Relaxed structures: Zn2SeTe

Films of Zn2SeTe with (11-20) faces were cut to different thicknesses. Each has the bulk's composition, and bare surfaces. Indices refer to the conventional cell of the ordered crystal (R3m). On the cubic axes of the simpler crystal in which Se and Te aren't told apart, (11-20) is of the type {110}. The in-plane lattice was held at the bulk's, and all atoms relaxed.

The (11-20) surface of Zn2SeTe (R3m), 4.2 Å film, relaxed in PBE (VASP):
8
Lattice="7.3006 0 0 -2.4394 6.8903 0 0 0 15.1101" pbc="T T F"
Te -1.045 5.904 6.163
Se 3.831 2.452 6.445
Zn 3.515 0.155 7.213
Zn 5.856 3.547 7.246
Zn 7.075 0.102 7.864
Zn 2.296 3.6 7.897
Se 2.611 5.898 8.665
Te 0.175 2.459 8.947

The (11-20) surface of Zn2SeTe (R3m), 6.3 Å film, relaxed in PBE (VASP):
12
Lattice="7.3006 0 0 -2.4394 6.8903 0 0 0 17.2201" pbc="T T F"
Te -1.211 6.053 6.239
Se 3.673 2.536 6.459
Zn 5.814 3.56 6.901
Zn 3.521 0.167 7.013
Te 0.16 2.478 8.61
Zn 2.701 3.342 8.61
Se 2.583 5.913 8.61
Zn -2.305 6.697 8.61
Zn 3.521 0.167 10.207
Zn 5.814 3.56 10.319
Se 3.673 2.536 10.761
Te -1.211 6.053 10.981

The (11-20) surface of Zn2SeTe (R3m), 8.4 Å film, relaxed in PBE (VASP):
16
Lattice="7.3006 0 0 -2.4394 6.8903 0 0 0 19.3302" pbc="T T F"
Te -1.191 6.04 6.131
Se 3.664 2.545 6.493
Zn 5.781 3.609 6.997
Zn 3.458 0.185 7.099
Zn 4.9 6.759 8.374
Zn 2.626 3.405 8.549
Te 0.1 2.51 8.706
Se 2.538 5.952 8.656
Te -1.12 5.955 10.625
Se 3.758 2.507 10.674
Zn 1.406 6.85 10.782
Zn 6.119 3.314 10.956
Zn 2.239 3.63 12.231
Zn 7.001 0.164 12.333
Se 2.444 5.99 12.837
Te 0.028 2.595 13.199
